Crystal record: Pd8In3Sb (P-6m2)

Pd8In3Sb was modelled from Ni8In3Bi (P-6m2; itself made from Ni2In by substitution) by replacing Ni by Pd, then replacing Bi by Sb.

We optimised the atoms and lattice with plane-wave PBE in VASP, keeping the symmetry. For comparison we relaxed it with the machine-learned potential MACE-MPA-0 and LAK (VASP).

Computing times, on virtual CPUs of a shared server
Method | k-points | One run
PBE (VASP) | 7×7×3 | 3.2 min on 1 CPU
LAK (VASP) | 7×7×3 | 2.4 min on 12 CPUs
MACE-MPA-0 | n/a | under 1 s on 1 CPU
One run is the wall time to compute the 12-atom cell from scratch, at fixed geometry with those k-points, plus any analysis of its bands, orbitals and charges, which differs between methods.

A machine-learned potential finds that this structure, once disturbed, distorts and gains at least 26 meV per atom. The density of states is a broadened average over interpolated bands, and can be 20% or more from the value at the Fermi level itself.

data_Pd8In3Sb
_symmetry_space_group_name_H-M 'P-6m2'
_symmetry_Int_Tables_number 187
_cell_length_a 4.577
_cell_length_b 4.577
_cell_length_c 11.404
_cell_angle_alpha 90
_cell_angle_beta 90
_cell_angle_gamma 120
loop_
_atom_site_label
_atom_site_fract_x
_atom_site_fract_y
_atom_site_fract_z
Pd1 0 0 0.125
Pd2 0.6667 0.3333 0.2427
Pd3 0.3333 0.6667 0
Pd4 0 0 0.3752
Pd5 0.3333 0.6667 0.5
In1 0.3333 0.6667 0.256
In2 0.6667 0.3333 0.5
Sb1 0.6667 0.3333 0

Property | Method and value
Formation energy (eV/atom) | PBE gives −0.461, MACE-MPA-0 gives −0.480
Volume per atom (Å³) | PBE gives 17.24, MACE-MPA-0 gives 17.36, LAK gives 18.14
Bulk modulus (GPa) | MACE-MPA-0 gives 121
Density of states within 0.4 eV of E_F (states/eV per atom) | PBE gives 0.43, LAK gives 0.42

It has no band gap in PBE.

At 0 K, MACE-MPA-0 finds a vibration that is very soft or unstable.